Computed properties of Li2CdPb (P-6m2)

This crystal was built from Li2CdSn (P-6m2; itself made from SnCu by substitution) by replacing Sn by Pb.

We optimised the atoms and lattice with plane-wave r2SCAN in VASP, keeping the symmetry. For comparison we relaxed it with PBEsol (GPAW).

Computing times, on virtual CPUs of a shared Intel Xeon server
Method | k-points | One run
r2SCAN (VASP) | 10×10×8 | not given
r2SCAN (GPAW) | 10×10×8 | 2.1 min on 2 CPUs
PBEsol (GPAW) | 10×10×8 | 49 s on 2 CPUs
SCAN (VASP) | 10×10×8 | not given
One run is the wall time to compute the 4-atom cell from scratch, at fixed geometry with those k-points, plus any analysis of its bands, orbitals and charges, which differs between methods.

A machine-learned potential finds that this structure, once disturbed, distorts and gains at least 270 meV per atom. The Fermi velocity is from interpolated bands, which at times puts it 10 to 20% too low. The density of states is a broadened average over interpolated bands, and can be 20% or more from the value at the Fermi level itself.

{"space_group": "P-6m2 (No. 187)", "abc_angstrom": [4.483, 4.483, 5.033], "angles": [90, 90, 120], "sites": [["Li", "2i", 0.6667, 0.3333, 0.2494], ["Cd", "1d", 0.3333, 0.6667, 0.5], ["Pb", "1a", 0, 0, 0]]}

Formation energy (eV/atom): r2SCAN gives 0.012, PBEsol gives 0.039
Volume per atom (Å³): r2SCAN gives 21.90, PBEsol gives 21.43
Density of states at E_F (states/eV per atom): r2SCAN gives 0.43, PBEsol gives 0.46
Mean Fermi velocity (10⁵ m/s): r2SCAN gives 9.2, PBEsol gives 8.8

It has no band gap in r2SCAN. The machine-learned potential PET-OMat-S has no result, as its cell changes shape by over a third as it relaxes.